Relaxed structures: Zr2Ti2NbN5

In Zr2Ti2NbN5, one Nb atom in 4 was replaced by Sn or W. All runs used one cell of 40 atoms, in which the atoms and the lattice relaxed.

Zr2Ti2NbN5 (R-3m), relaxed in r2SCAN (VASP):
{"group": "R-3m", "cell": {"a": 3.12, "c": 38.37}, "sites": [["N", "3a", 0, 0, 0], ["N", "6c", 0, 0, 0.2003], ["N", "6c", 0, 0, 0.4048], ["Nb", "3b", 0, 0, 0.5], ["Ti", "6c", 0, 0, 0.1023], ["Zr", "6c", 0, 0, 0.2978]]}

Zr2Ti2NbN5 (R-3m), relaxed in PBEsol (VASP):
{"group": "R-3m", "cell": {"a": 3.097, "c": 38.081}, "sites": [["N", "3a", 0, 0, 0], ["N", "6c", 0, 0, 0.2002], ["N", "6c", 0, 0, 0.405], ["Nb", "3b", 0, 0, 0.5], ["Ti", "6c", 0, 0, 0.1023], ["Zr", "6c", 0, 0, 0.2977]]}

Sn substituting for Nb in Zr2Ti2NbN5 (R-3m), 1 in 4, relaxed in r2SCAN (VASP):
{"group": "R-3m", "cell": {"a": 6.3, "c": 38.111}, "sites": [["N", "3b", 0, 0, 0.5], ["N", "6c", 0, 0, 0.0954], ["N", "6c", 0, 0, 0.3001], ["N", "9d", 0, 0.5, 0.5], ["N", "18h", 0.0023, 0.5012, 0.0955], ["N", "18h", 0.007, 0.5035, 0.6996], ["Nb", "9e", 0, 0.5, 0], ["Sn", "3a", 0, 0, 0], ["Ti", "6c", 0, 0, 0.3974], ["Ti", "18h", 0.0113, 0.5057, 0.3988], ["Zr", "6c", 0, 0, 0.2025], ["Zr", "18h", 0.0007, 0.5004, 0.2024]]}

Sn substituting for Nb in Zr2Ti2NbN5 (R-3m), 1 in 4, relaxed in PBEsol (VASP):
{"group": "R-3m", "cell": {"a": 6.254, "c": 37.844}, "sites": [["N", "3a", 0, 0, 0], ["N", "6c", 0, 0, 0.1998], ["N", "6c", 0, 0, 0.4049], ["N", "9e", 0, 0.5, 0], ["N", "18h", 0.002, 0.501, 0.5954], ["N", "18h", 0.0038, 0.5019, 0.1997], ["Nb", "9d", 0, 0.5, 0.5], ["Sn", "3b", 0, 0, 0.5], ["Ti", "6c", 0, 0, 0.102], ["Ti", "18h", 0.0113, 0.5057, 0.8988], ["Zr", "6c", 0, 0, 0.2974], ["Zr", "18h", 0.0006, 0.5003, 0.7024]]}

W substituting for Nb in Zr2Ti2NbN5 (R-3m), 1 in 4, relaxed in r2SCAN (VASP):
{"group": "R-3m", "cell": {"a": 6.235, "c": 38.326}, "sites": [["N", "3b", 0, 0, 0.5], ["N", "6c", 0, 0, 0.0951], ["N", "6c", 0, 0, 0.2997], ["N", "9d", 0, 0.5, 0.5], ["N", "18h", 0.0008, 0.5004, 0.3], ["N", "18h", 0.0011, 0.5005, 0.9051], ["Nb", "9e", 0, 0.5, 0], ["Ti", "6c", 0, 0, 0.3997], ["Ti", "18h", 0.0024, 0.5012, 0.6031], ["W", "3a", 0, 0, 0], ["Zr", "6c", 0, 0, 0.2026], ["Zr", "18h", 0.001, 0.5005, 0.2023]]}

W substituting for Nb in Zr2Ti2NbN5 (R-3m), 1 in 4, relaxed in PBEsol (VASP):
{"group": "R-3m", "cell": {"a": 6.188, "c": 38.039}, "sites": [["N", "3a", 0, 0, 0], ["N", "6c", 0, 0, 0.2002], ["N", "6c", 0, 0, 0.4052], ["N", "9e", 0, 0.5, 0], ["N", "18h", 0.0003, 0.5002, 0.4052], ["N", "18h", 0.001, 0.5005, 0.1999], ["Nb", "9d", 0, 0.5, 0.5], ["Ti", "6c", 0, 0, 0.1011], ["Ti", "18h", 0.0014, 0.5007, 0.1029], ["W", "3b", 0, 0, 0.5], ["Zr", "6c", 0, 0, 0.2974], ["Zr", "18h", 0.0005, 0.5002, 0.7023]]}
